Relaxed structures: Sn2PbSiGe4

The amount of Bi in Sn2PbSiGe4 was varied, by putting it in place of one Sn atom (next to 4 Ge) in cells of 32 and 16 atoms. In each cell the atoms and the lattice relaxed.

Bi substituting for Sn (next to 4 Ge) in Sn2PbSiGe4 (Pm), 12.5% Bi, relaxed in r2SCAN:
32
Lattice="-7.0367 0 -7.3704 7.0469 0 -7.3801 -7.0418 -8.5719 0.0048" pbc="T T T"
Ge -2.857 -4.191 -12.268
Ge -0.417 -0.022 -12.274
Si 0.332 -0.003 -9.954
Si -6.71 -4.283 -9.949
Si 0.335 -4.276 -9.948
Pb -4.028 -0.027 -9.872
Pb -4.031 -8.568 -9.845
Pb -4.031 -4.29 -9.845
Sn -0.445 -6.429 -8.665
Ge -10.091 -6.429 -8.649
Sn -7.443 -6.429 -8.626
Ge -3.09 -6.429 -8.551
Sn -7.474 -2.147 -8.625
Ge -3.078 -2.148 -8.56
Sn -0.432 -2.139 -8.63
Ge 3.964 -2.138 -8.564
Bi -10.969 -6.429 -6.08
Sn -3.935 -6.429 -6.084
Sn -3.947 -2.16 -6.107
Sn 3.095 -2.126 -6.112
Ge -6.629 -6.429 -6.03
Ge 0.293 -6.429 -6.048
Ge -6.635 -2.14 -6.042
Ge 0.407 -2.146 -6.047
Ge 4.125 -0.001 -4.953
Ge -7.415 -4.272 -4.9
Ge -2.917 -4.285 -4.948
Ge -0.423 -4.264 -4.899
Ge -2.862 -0.095 -4.893
Ge -0.373 -0.013 -4.905
Si 0.33 -0.01 -2.573
Pb -4.034 -4.259 -2.497

Bi substituting for Sn (next to 4 Ge) in Sn2PbSiGe4 (Pm), 12.5% Bi, relaxed in PBEsol:
32
Lattice="-7.0162 0 -7.3516 7.0243 0 -7.3593 -7.0203 -8.5483 0.0038" pbc="T T T"
Ge -2.851 -4.181 -12.234
Ge -0.413 -0.022 -12.244
Si -6.691 -4.272 -9.924
Si 0.331 -4.263 -9.925
Si 0.329 -0.002 -9.928
Pb -4.023 -8.542 -9.818
Pb -4.023 -4.281 -9.818
Pb -4.022 -0.029 -9.845
Ge -10.063 -6.411 -8.628
Sn -7.418 -6.411 -8.602
Sn -0.437 -6.411 -8.643
Sn -7.447 -2.141 -8.605
Sn -0.427 -2.133 -8.608
Ge -3.078 -6.411 -8.523
Ge -3.068 -2.144 -8.536
Ge 3.952 -2.13 -8.54
Bi -10.941 -6.411 -6.064
Sn -3.925 -6.411 -6.06
Sn -3.941 -2.154 -6.089
Sn 3.079 -2.12 -6.093
Ge -6.609 -6.411 -6.016
Ge 0.29 -6.411 -6.033
Ge -6.618 -2.135 -6.028
Ge 0.402 -2.14 -6.032
Ge -7.39 -4.263 -4.894
Ge -2.905 -4.272 -4.933
Ge -0.417 -4.252 -4.888
Ge -2.855 -0.093 -4.879
Ge -0.37 -0.011 -4.898
Ge 4.115 -0.002 -4.936
Si 0.327 -0.011 -2.57
Pb -4.026 -4.245 -2.49

Bi substituting for Sn (next to 4 Ge) in Sn2PbSiGe4 (Pm), 25% Bi, relaxed in r2SCAN:
16
Lattice="-7.0722 -4.3094 -0.0015 7.0722 -4.3094 0.0015 0.0015 4.3094 7.385" pbc="T T T"
Ge 0.314 -6.464 1.319
Bi -3.938 -2.155 1.307
Ge 0.386 -2.155 1.342
Sn 3.087 -2.155 1.251
Ge -2.881 -4.42 2.484
Ge -0.392 -4.317 2.476
Ge 4.191 -4.199 2.485
Ge -0.392 0.007 2.476
Si 0.324 -4.316 4.805
Si 0.324 0.006 4.805
Pb -4.066 -0.014 4.905
Pb 3.006 0.014 4.906
Sn -0.44 -2.155 6.093
Ge 4.003 -2.155 6.118
Sn -0.422 2.155 6.124
Ge -3.09 -2.155 6.184

Bi substituting for Sn (next to 4 Ge) in Sn2PbSiGe4 (Pm), 25% Bi, relaxed in PBEsol:
16
Lattice="-7.0422 -4.2923 -0.0012 7.0422 -4.2923 0.0012 0.0013 4.2923 7.3744" pbc="T T T"
Ge 0.319 -6.438 1.316
Bi -3.916 -2.146 1.306
Ge 0.374 -2.146 1.332
Sn 3.062 -2.146 1.251
Ge -2.871 -4.406 2.488
Ge -0.386 -4.297 2.468
Ge 4.171 -4.178 2.489
Ge -0.386 0.005 2.468
Si 0.319 -4.304 4.793
Si 0.319 0.012 4.793
Pb -4.054 -0.028 4.902
Pb 2.988 0.028 4.903
Sn -0.413 -2.146 6.083
Ge 3.972 -2.146 6.101
Sn -0.429 2.146 6.112
Ge -3.06 -2.146 6.189
